Relaxed structures: Be2Zn2Se3Te

In Be2Zn2Se3Te, every Zn atom was replaced by Mg or Hg. Each began in the structure of Be2Zn2Se3Te, and the atoms and the lattice relaxed within its symmetry.

Be2Zn2Se3Te (R3m), relaxed in PBEsol+D3(BJ)+U (VASP):
{"group": "R3m", "cell": {"a": 3.832, "c": 37.901}, "sites": [["Be", "3a", 0, 0, 0.0038], ["Be", "3a", 0, 0, 0.7458], ["Se", "3a", 0, 0, 0.4293], ["Se", "3a", 0, 0, 0.6876], ["Se", "3a", 0, 0, 0.946], ["Te", "3a", 0, 0, 0.189], ["Zn", "3a", 0, 0, 0.2564], ["Zn", "3a", 0, 0, 0.492]]}

Be2Zn2Se3Te (R3m), relaxed in rSCAN (VASP):
{"group": "R3m", "cell": {"a": 3.918, "c": 38.57}, "sites": [["Be", "3a", 0, 0, 0.2546], ["Be", "3a", 0, 0, 0.9964], ["Se", "3a", 0, 0, 0.0538], ["Se", "3a", 0, 0, 0.3122], ["Se", "3a", 0, 0, 0.5706], ["Te", "3a", 0, 0, 0.8112], ["Zn", "3a", 0, 0, 0.5078], ["Zn", "3a", 0, 0, 0.7435]]}

Be2Zn2Se3Te (R3m), relaxed in sX-LDA (VASP):
{"group": "R3m", "cell": {"a": 3.874, "c": 38.392}, "sites": [["Be", "3a", 0, 0, 0.004], ["Be", "3a", 0, 0, 0.7449], ["Se", "3a", 0, 0, 0.4285], ["Se", "3a", 0, 0, 0.6878], ["Se", "3a", 0, 0, 0.9472], ["Te", "3a", 0, 0, 0.1891], ["Zn", "3a", 0, 0, 0.2569], ["Zn", "3a", 0, 0, 0.4916]]}

Be2Mg2Se3Te (R3m), relaxed in r2SCAN (our DFT code):
{"group": "R3m", "cell": {"a": 3.99, "c": 40.317}, "sites": [["Be", "3a", 0, 0, 0.0047], ["Be", "3a", 0, 0, 0.7429], ["Mg", "3a", 0, 0, 0.2582], ["Mg", "3a", 0, 0, 0.4899], ["Se", "3a", 0, 0, 0.4264], ["Se", "3a", 0, 0, 0.688], ["Se", "3a", 0, 0, 0.9499], ["Te", "3a", 0, 0, 0.1901]]}

Be2Mg2Se3Te (R3m), relaxed in PBEsol (our DFT code):
{"group": "R3m", "cell": {"a": 3.953, "c": 40.301}, "sites": [["Be", "3a", 0, 0, 0.0051], ["Be", "3a", 0, 0, 0.7428], ["Mg", "3a", 0, 0, 0.2581], ["Mg", "3a", 0, 0, 0.4893], ["Se", "3a", 0, 0, 0.4257], ["Se", "3a", 0, 0, 0.6881], ["Se", "3a", 0, 0, 0.9506], ["Te", "3a", 0, 0, 0.1902]]}

Be2Mg2Se3Te (R3m), relaxed in PBEsol+D3(BJ)+U (VASP):
{"group": "R3m", "cell": {"a": 3.903, "c": 39.999}, "sites": [["Be", "3a", 0, 0, 0.0053], ["Be", "3a", 0, 0, 0.7429], ["Mg", "3a", 0, 0, 0.2579], ["Mg", "3a", 0, 0, 0.489], ["Se", "3a", 0, 0, 0.4257], ["Se", "3a", 0, 0, 0.6881], ["Se", "3a", 0, 0, 0.9507], ["Te", "3a", 0, 0, 0.1904]]}

Be2Mg2Se3Te (R3m), relaxed in N12 (VASP):
{"group": "R3m", "cell": {"a": 3.952, "c": 40.016}, "sites": [["Be", "3a", 0, 0, 0.0047], ["Be", "3a", 0, 0, 0.7428], ["Mg", "3a", 0, 0, 0.2584], ["Mg", "3a", 0, 0, 0.4896], ["Se", "3a", 0, 0, 0.4261], ["Se", "3a", 0, 0, 0.688], ["Se", "3a", 0, 0, 0.9501], ["Te", "3a", 0, 0, 0.1902]]}

Be2Mg2Se3Te (R3m), relaxed in rSCAN (VASP):
{"group": "R3m", "cell": {"a": 3.986, "c": 40.263}, "sites": [["Be", "3a", 0, 0, 0.2571], ["Be", "3a", 0, 0, 0.9954], ["Mg", "3a", 0, 0, 0.5101], ["Mg", "3a", 0, 0, 0.7418], ["Se", "3a", 0, 0, 0.0502], ["Se", "3a", 0, 0, 0.312], ["Se", "3a", 0, 0, 0.5736], ["Te", "3a", 0, 0, 0.8099]]}

Be2Mg2Se3Te (R3m), relaxed in HSE06 (VASP):
{"group": "R3m", "cell": {"a": 3.974, "c": 40.293}, "sites": [["Be", "3a", 0, 0, 0.0048], ["Be", "3a", 0, 0, 0.7428], ["Mg", "3a", 0, 0, 0.2582], ["Mg", "3a", 0, 0, 0.4897], ["Se", "3a", 0, 0, 0.4261], ["Se", "3a", 0, 0, 0.688], ["Se", "3a", 0, 0, 0.9501], ["Te", "3a", 0, 0, 0.1901]]}

Be2Hg2Se3Te (R3m), unstable to distortion according to a learned potential, relaxed in PBEsol (our DFT code):
{"group": "R3m", "cell": {"a": 4.007, "c": 40.966}, "sites": [["Be", "3a", 0, 0, 0.0064], ["Be", "3a", 0, 0, 0.7425], ["Hg", "3a", 0, 0, 0.2569], ["Hg", "3a", 0, 0, 0.4873], ["Se", "3a", 0, 0, 0.4244], ["Se", "3a", 0, 0, 0.6888], ["Se", "3a", 0, 0, 0.9533], ["Te", "3a", 0, 0, 0.1905]]}

Be2Hg2Se3Te (R3m), unstable to distortion according to a learned potential, relaxed in PBEsol+D3(BJ)+U (VASP):
{"group": "R3m", "cell": {"a": 3.952, "c": 40.787}, "sites": [["Be", "3a", 0, 0, 0.0068], ["Be", "3a", 0, 0, 0.7426], ["Hg", "3a", 0, 0, 0.2566], ["Hg", "3a", 0, 0, 0.4867], ["Se", "3a", 0, 0, 0.424], ["Se", "3a", 0, 0, 0.6889], ["Se", "3a", 0, 0, 0.9538], ["Te", "3a", 0, 0, 0.1906]]}

Be2Hg2Se3Te (R3m), unstable to distortion according to a learned potential, relaxed in N12 (VASP):
{"group": "R3m", "cell": {"a": 4.039, "c": 41.014}, "sites": [["Be", "3a", 0, 0, 0.0062], ["Be", "3a", 0, 0, 0.7421], ["Hg", "3a", 0, 0, 0.2573], ["Hg", "3a", 0, 0, 0.4875], ["Se", "3a", 0, 0, 0.4242], ["Se", "3a", 0, 0, 0.6888], ["Se", "3a", 0, 0, 0.9535], ["Te", "3a", 0, 0, 0.1904]]}

Be2Hg2Se3Te (R3m), unstable to distortion according to a learned potential, relaxed in rSCAN (VASP):
{"group": "R3m", "cell": {"a": 4.047, "c": 41.302}, "sites": [["Be", "3a", 0, 0, 0.0061], ["Be", "3a", 0, 0, 0.7422], ["Hg", "3a", 0, 0, 0.2569], ["Hg", "3a", 0, 0, 0.4874], ["Se", "3a", 0, 0, 0.4245], ["Se", "3a", 0, 0, 0.6889], ["Se", "3a", 0, 0, 0.9535], ["Te", "3a", 0, 0, 0.1905]]}

Be2Hg2Se3Te (R3m), unstable to distortion according to a learned potential, relaxed in sX-LDA (VASP):
{"group": "R3m", "cell": {"a": 3.992, "c": 40.799}, "sites": [["Be", "3a", 0, 0, 0.2579], ["Be", "3a", 0, 0, 0.9937], ["Hg", "3a", 0, 0, 0.5127], ["Hg", "3a", 0, 0, 0.7427], ["Se", "3a", 0, 0, 0.0464], ["Se", "3a", 0, 0, 0.3112], ["Se", "3a", 0, 0, 0.5759], ["Te", "3a", 0, 0, 0.8095]]}

Be2Hg2Se3Te (R3m), unstable to distortion according to a learned potential, relaxed in HSE06 (VASP):
{"group": "R3m", "cell": {"a": 4.05, "c": 40.984}, "sites": [["Be", "3a", 0, 0, 0.2576], ["Be", "3a", 0, 0, 0.9939], ["Hg", "3a", 0, 0, 0.5121], ["Hg", "3a", 0, 0, 0.7431], ["Se", "3a", 0, 0, 0.047], ["Se", "3a", 0, 0, 0.3112], ["Se", "3a", 0, 0, 0.5753], ["Te", "3a", 0, 0, 0.8098]]}
